Relaxed structures: LiTaO3

In LiTaO3, one O atom in 24 was replaced by P, S or Se. All runs used one cell of 40 atoms, in which the atoms and the lattice relaxed.

LiTaO3 (R3c), relaxed in r2SCAN+D3(BJ)-ATM:
{"group": "R3c", "cell": {"a": 5.12, "c": 13.774}, "sites": [["Li", "6a", 0, 0, 0.0028], ["O", "18b", 0.0456, 0.3441, 0.2883], ["Ta", "6a", 0, 0, 0.2194]]}

P substituting for O in LiTaO3 (R3c), 1 in 24, spin-polarized, relaxed in HSE06:
40
Lattice="5.1644 -2.9995 4.5919 -5.3347 -3.0662 4.7393 0.0274 -5.9603 -4.5975" pbc="T T T"
O 0.641 -7.352 -1.847
O -1.678 -5.717 -1.613
O 1.014 -4.497 -1.59
Ta -0.012 -5.926 -0.758
Li -2.606 -4.57 0.011
O 4.229 -7.231 0.649
O 1.626 -6.134 0.599
O 1.601 -2.751 0.601
O -1.077 -1.744 0.632
O 2.045 -9.054 0.672
O -3.404 -9.036 0.74
P -0.771 -7.71 0.729
O -3.744 -6.186 0.687
O -0.618 -4.535 0.675
Ta 2.585 -7.438 1.548
Ta 0.048 -2.99 1.603
Ta -2.934 -7.488 1.765
Li 2.535 -10.443 2.33
Li 5.083 -5.904 2.254
Li -0.153 -5.855 2.423
O 3.601 -3.217 2.912
O 0.44 -10.533 3.007
O 0.895 -7.703 2.966
O 3.141 -6.058 2.959
O -2.129 -6.022 3.009
O -4.378 -4.295 3.042
O 0.908 -4.209 2.998
O -1.686 -3.244 2.958
O -1.871 -8.782 3.152
Ta -0.161 -8.95 3.925
Ta 2.64 -4.478 3.9
Ta -2.679 -4.475 3.969
Li -0.16 -12.004 4.706
Li -2.716 -7.518 4.73
Li 0.197 -3.698 4.731
O 1.449 -5.711 5.264
O -1.238 -4.844 5.336
O -0.741 -7.604 5.356
Ta -0.081 -6.07 6.302
Li -2.73 -4.535 6.968

P substituting for O in LiTaO3 (R3c), 1 in 24, spin-polarized, relaxed in PBEsol:
40
Lattice="5.1703 -3.0002 4.5873 -5.3132 -3.0523 4.7131 0.0262 -5.9616 -4.5916" pbc="T T T"
O 0.646 -7.351 -1.847
O -1.692 -5.719 -1.619
O 1.018 -4.503 -1.587
Ta -0.025 -5.916 -0.742
Li 5.174 -8.943 -0.016
Li -2.603 -4.537 0.022
O 4.238 -7.232 0.636
O 1.627 -6.122 0.597
O 1.614 -2.747 0.591
O -1.064 -1.729 0.626
O 2.043 -9.053 0.657
O -3.386 -9.027 0.715
P -0.744 -7.717 0.731
O -3.725 -6.158 0.662
O -0.621 -4.526 0.665
Ta 2.58 -7.44 1.547
Ta 0.052 -2.975 1.615
Ta -2.906 -7.467 1.74
Li 5.093 -5.918 2.248
Li 2.542 -10.441 2.345
Li -0.131 -5.854 2.407
O 0.891 -7.685 2.919
O 3.613 -3.205 2.904
O 0.48 -10.526 2.985
O 3.162 -6.065 2.95
O -2.103 -6.016 2.986
O -4.359 -4.296 3.018
O 0.926 -4.217 2.974
O -1.65 -3.222 2.956
O -1.859 -8.78 3.127
Ta -0.151 -8.951 3.911
Ta 2.653 -4.483 3.894
Ta -2.665 -4.471 3.963
Li -2.699 -7.501 4.698
Li 0.208 -3.7 4.693
O 1.483 -5.717 5.236
O -0.726 -7.593 5.326
O -1.212 -4.83 5.316
Ta -0.06 -6.065 6.286
Li -2.707 -4.52 6.951

P substituting for O in LiTaO3 (R3c), 1 in 24, spin-polarized, relaxed in r2SCAN:
40
Lattice="5.1623 -2.9946 4.5967 -5.3301 -3.0629 4.7403 0.0247 -5.96 -4.6055" pbc="T T T"
O 0.651 -7.35 -1.85
O -1.688 -5.726 -1.62
O 1.006 -4.486 -1.588
Ta -0.016 -5.926 -0.76
Li -2.615 -4.551 0.017
O 4.232 -7.237 0.643
O 1.625 -6.121 0.603
O 1.61 -2.756 0.601
O -1.066 -1.725 0.632
O -3.415 -9.036 0.733
O 2.029 -9.049 0.668
P -0.778 -7.698 0.729
O -3.744 -6.171 0.687
O -0.63 -4.525 0.67
Ta 2.585 -7.437 1.547
Ta 0.047 -2.987 1.602
Ta -2.938 -7.489 1.759
Li 2.524 -10.439 2.334
Li 5.083 -5.901 2.252
Li -0.142 -5.86 2.433
O 3.598 -3.198 2.914
O 0.458 -10.524 2.999
O 0.888 -7.683 2.964
O 3.155 -6.053 2.958
O -2.117 -6.024 3.013
O -4.382 -4.303 3.042
O 0.907 -4.215 2.997
O -1.685 -3.232 2.959
O -1.878 -8.789 3.151
Ta -0.161 -8.947 3.923
Ta 2.643 -4.473 3.899
Ta -2.678 -4.477 3.968
Li -2.717 -7.511 4.724
Li 0.194 -3.683 4.719
O 1.465 -5.725 5.263
O -1.227 -4.829 5.338
O -0.752 -7.597 5.356
Ta -0.077 -6.066 6.3
Li -2.725 -4.537 6.971
Li -0.19 -6.044 9.306

P substituting for O in LiTaO3 (R3c), 1 in 24, spin-polarized, relaxed in r2SCAN+D3(BJ)-ATM:
40
Lattice="5.147 -2.9853 4.5878 -5.3071 -3.0492 4.7259 0.0247 -5.9412 -4.5964" pbc="T T T"
O 0.659 -7.329 -1.843
O -1.688 -5.715 -1.619
O 0.999 -4.463 -1.583
Ta -0.018 -5.905 -0.758
Li -2.61 -4.528 0.017
O 4.226 -7.219 0.64
O 1.623 -6.091 0.605
O 1.613 -2.751 0.601
O -1.053 -1.706 0.628
O -3.405 -9.003 0.725
O 2.018 -9.021 0.663
P -0.768 -7.678 0.73
O -3.724 -6.137 0.682
O -0.638 -4.509 0.667
Ta 2.575 -7.413 1.544
Ta 0.046 -2.976 1.601
Ta -2.924 -7.458 1.751
Li 5.068 -5.885 2.244
Li 2.515 -10.404 2.329
Li -0.134 -5.844 2.428
O 3.587 -3.177 2.907
O 0.477 -10.488 2.988
O 0.889 -7.647 2.955
O -2.096 -6.004 3.005
O 3.161 -6.036 2.951
O -4.368 -4.296 3.032
O 0.905 -4.209 2.987
O -1.676 -3.21 2.951
O -1.873 -8.767 3.14
Ta -0.158 -8.919 3.911
Ta 2.639 -4.46 3.889
Ta -2.666 -4.461 3.959
Li -2.703 -7.481 4.709
Li 0.197 -3.669 4.697
O 1.476 -5.716 5.248
O -0.754 -7.571 5.34
O -1.213 -4.805 5.323
Ta -0.07 -6.046 6.284
Li -2.71 -4.522 6.953
Li -0.185 -6.022 9.284

S substituting for O in LiTaO3 (R3c), 1 in 24, relaxed in HSE06:
40
Lattice="5.1512 -2.9928 4.6057 -5.3076 -3.0519 4.7428 0.027 -5.9391 -4.6059" pbc="T T T"
O 0.644 -7.386 -1.793
O -1.642 -5.705 -1.669
O 0.965 -4.504 -1.651
Ta -0.001 -5.916 -0.771
O 4.22 -7.208 0.638
O 1.649 -6.094 0.575
O -0.638 -4.527 0.642
O 1.598 -2.76 0.61
O -1.073 -1.721 0.646
O 1.988 -8.998 0.652
O -3.713 -6.176 0.721
O -3.391 -9.036 0.768
S -0.804 -7.547 0.761
Ta 2.575 -7.408 1.547
Ta 0.024 -3.007 1.593
Ta -2.895 -7.487 1.782
Li 5.069 -5.874 2.252
Li 2.552 -10.417 2.359
Li -0.136 -5.94 2.475
O 3.59 -3.196 2.924
O 0.489 -10.5 3.023
O 0.978 -7.693 3.037
O 3.145 -6.023 2.952
O -4.359 -4.273 3.045
O 0.898 -4.23 2.99
O -1.663 -3.274 2.955
O -1.82 -8.756 3.126
O -2.131 -6.038 3.063
Ta 2.617 -4.458 3.909
Ta -0.124 -8.929 3.954
Ta -2.683 -4.469 3.987
Li 2.518 -7.519 4.59
Li 0.098 -3.5 4.619
Li 5.125 -2.985 4.585
Li -2.663 -7.473 4.766
O 1.491 -5.724 5.277
O -1.193 -4.777 5.346
O -0.717 -7.562 5.361
Ta -0.058 -6.017 6.303
Li -2.714 -4.546 6.996

S substituting for O in LiTaO3 (R3c), 1 in 24, relaxed in r2SCAN:
40
Lattice="5.1515 -2.9922 4.6023 -5.3087 -3.0528 4.7391 0.0261 -5.9419 -4.6041" pbc="T T T"
O 0.654 -7.388 -1.795
O -1.647 -5.714 -1.669
O 0.959 -4.498 -1.649
Ta -0.001 -5.918 -0.771
O 1.977 -9.002 0.65
O 4.228 -7.218 0.64
O 1.65 -6.083 0.577
O -0.647 -4.526 0.64
O 1.604 -2.768 0.609
O -1.068 -1.709 0.648
S -0.813 -7.554 0.75
O -3.711 -6.168 0.721
O -3.406 -9.041 0.769
Ta 2.574 -7.411 1.545
Ta 0.022 -3.007 1.59
Ta -2.896 -7.489 1.777
Li 5.071 -5.876 2.246
Li 2.55 -10.42 2.356
Li -0.135 -5.942 2.469
O 3.587 -3.188 2.922
O 0.503 -10.5 3.019
O 0.969 -7.685 3.034
O 3.159 -6.023 2.95
O -4.367 -4.285 3.045
O 0.895 -4.241 2.984
O -1.666 -3.263 2.955
O -1.829 -8.768 3.126
O -2.121 -6.045 3.065
Ta 2.617 -4.461 3.904
Ta -0.126 -8.931 3.95
Ta -2.686 -4.472 3.982
Li 2.517 -7.516 4.588
Li 0.099 -3.504 4.61
Li 5.122 -2.986 4.579
Li -2.666 -7.474 4.757
O 1.499 -5.735 5.276
O -1.189 -4.771 5.344
O -0.729 -7.563 5.358
Ta -0.058 -6.018 6.296
Li -2.712 -4.547 6.988

Se substituting for O in LiTaO3 (R3c), 1 in 24, relaxed in r2SCAN+D3(BJ)-ATM:
40
Lattice="5.139 -2.9921 4.5996 -5.3452 -3.0793 4.7742 0.0275 -5.9258 -4.5926" pbc="T T T"
O 0.649 -7.344 -1.813
O -1.66 -5.688 -1.654
O 0.95 -4.45 -1.636
Ta -0.006 -5.877 -0.774
O 1.657 -6.057 0.577
O 1.583 -2.777 0.611
O 1.985 -8.994 0.673
Se -0.795 -7.648 0.745
O 4.222 -7.206 0.652
O -0.658 -4.53 0.658
O -1.086 -1.725 0.658
O -3.464 -9.054 0.814
O -3.744 -6.169 0.756
Ta 2.573 -7.385 1.544
Ta 0.029 -3.009 1.611
Ta -2.954 -7.493 1.82
Li 2.528 -10.404 2.364
Li -0.17 -5.924 2.511
O -1.726 -3.297 2.942
O 3.576 -3.177 2.929
O 3.144 -6.022 2.964
O 0.876 -4.234 3.005
O 0.459 -10.499 3.053
O 0.942 -7.676 3.085
O -2.159 -6.058 3.099
O -4.415 -4.309 3.084
O -1.879 -8.773 3.179
Ta 2.622 -4.449 3.911
Ta -0.16 -8.921 3.979
Ta -2.716 -4.476 4.006
Li 2.49 -7.53 4.588
Li 5.109 -2.986 4.584
Li 0.157 -3.706 4.713
Li -2.701 -7.484 4.785
O 1.426 -5.706 5.289
O -0.776 -7.586 5.401
O -1.261 -4.817 5.385
Ta -0.097 -6.046 6.342
Li -0.295 -8.935 7.012
Li -2.759 -4.559 7.005
